Computed properties of Ta4FeTe4Se4 (F-43m)

Ta4FeTe4Se4 was built from Ta4GaTe4Se4 (F-43m) by replacing Ga by Fe.

Method
r2SCAN: meta-GGA DFT (our DFT code), gave the structure
PBE: plane-wave DFT (VASP), relaxed for itself
MACE-MPA-0: machine-learned potential, relaxed for itself

Computing times, on virtual CPUs of a shared Intel Xeon (Granite Rapids) server
Method | k-points | One run
r2SCAN (our DFT code) | 5×5×5 | 97 s on 12 CPUs
r2SCAN (VASP) | 5×5×5 | not given
PBE (VASP) | 5×5×5 | not given
r2SCAN (our DFT code, second run) | 5×5×5 | 1.8 min on 6 CPUs
MACE-MPA-0 | n/a | under 1 s on 1 CPU
One run is the wall time to compute the 13-atom cell from scratch, at fixed geometry with those k-points, plus any analysis of its bands, orbitals and charges, which differs between methods.

Bulk Ta4FeTe4Se4 was computed with parallel spins. At its relaxed geometry under PBE, one antiparallel start ends about 30 meV per magnetic atom lower, so the moment, gap and stability given are not the ground state's.

Structure
The crystal is cubic (F-43m). Its primitive cell in POSCAR format:
Ta4FeTe4Se4
1.0
0 5.4679 5.4679
5.4679 0 5.4679
5.4679 5.4679 0
Fe Se Te Ta
1 4 4 4
Direct
0 0 0
0.63 0.63 0.63
0.1101 0.63 0.63
0.63 0.63 0.1101
0.63 0.1101 0.63
0.1348 0.1348 0.1348
0.5955 0.1348 0.1348
0.1348 0.1348 0.5955
0.1348 0.5955 0.1348
0.4014 0.4014 0.4014
0.7957 0.4014 0.4014
0.4014 0.4014 0.7957
0.4014 0.7957 0.4014

Fe has 4 Te at 2.55 Å.

Properties
Property | Method and value
Formation energy (eV/atom) | r2SCAN gives −0.584, PBE gives −0.476, MACE-MPA-0 gives −0.521
Spin moment per atom (μB) | r2SCAN gives 0.32, PBE gives 0.31
Volume per atom (Å³) | r2SCAN gives 25.15, PBE gives 25.30, MACE-MPA-0 gives 24.93
Bulk modulus (GPa) | MACE-MPA-0 gives 69

It has no band gap in r2SCAN.

Stability
At 0 K, MACE-MPA-0 finds no imaginary vibration at the zone centre.